SnP2 (Pa-3)

This crystal was built from SiP2 (Pa-3) by replacing Si by Sn.

Method
Structure relaxed by PBEsol in the program VASP. Relaxed separately: the machine-learned potential MACE-MPA-0.

Computing times, on virtual CPUs of a shared server
Method | k-points | One run
PBEsol (VASP) | 6×6×6 | 3.2 min on 1 CPU
revTPSS (VASP) | 6×6×6 | 2.3 min on 4 CPUs
MACE-MPA-0 | n/a | under 1 s on 1 CPU
One run is the wall time to compute the 12-atom cell from scratch, at fixed geometry with those k-points, plus any analysis of its bands, orbitals and charges, which differs between methods.

The density of states is a broadened average over interpolated bands, and can be 20% or more from the value at the Fermi level itself. The formation energy's elemental references include orthorhombic P.

Structure
Cubic, Pa-3 (No. 205), with a = 6.294 Å
Sn 4a (0, 0, 0)
P 8c (0.402, 0.402, 0.402)

Properties
Method | Formation energy (eV/atom) | Volume per atom (Å³) | Bulk modulus (GPa) | Density of states within 0.4 eV of E_F (states/eV per atom)
PBEsol | −0.035 | 20.78 | n/a | 0.24
MACE-MPA-0 | −0.010 | 21.44 | 57 | n/a

It has no band gap in PBEsol, and the states at the Fermi level are mainly P p and Sn s.

Stability
At 0 K, MACE-MPA-0 finds no imaginary vibration at the zone centre.